Relaxed structures: SnO

Hydrostatic pressure was applied to SnO. The atoms and the lattice relaxed at each pressure.

SnO (Cmc21), at 2 GPa, relaxed in rev-vdW-DF2 (VASP):
{"group": "Cmc2_1", "cell": {"a": 4.613, "b": 4.968, "c": 11.718}, "sites": [["O", "4a", 0, 0.021, 0.8209], ["O", "4a", 0, 0.4874, 0.9498], ["Sn", "4a", 0, 0.0576, 0.0043], ["Sn", "4a", 0, 0.4504, 0.7665]]}

SnO (Cmc21), at 4 GPa, relaxed in rev-vdW-DF2 (VASP):
{"group": "Cmc2_1", "cell": {"a": 4.619, "b": 4.832, "c": 11.49}, "sites": [["O", "4a", 0, 0.0119, 0.82], ["O", "4a", 0, 0.4901, 0.9508], ["Sn", "4a", 0, 0.0441, 0.0067], ["Sn", "4a", 0, 0.4573, 0.764]]}

SnO (Cmc21), at 6 GPa, relaxed in rev-vdW-DF2 (VASP):
{"group": "Cmc2_1", "cell": {"a": 4.62, "b": 4.728, "c": 11.336}, "sites": [["O", "4a", 0, 0.0069, 0.8194], ["O", "4a", 0, 0.4939, 0.9514], ["Sn", "4a", 0, 0.0324, 0.0084], ["Sn", "4a", 0, 0.4681, 0.7623]]}
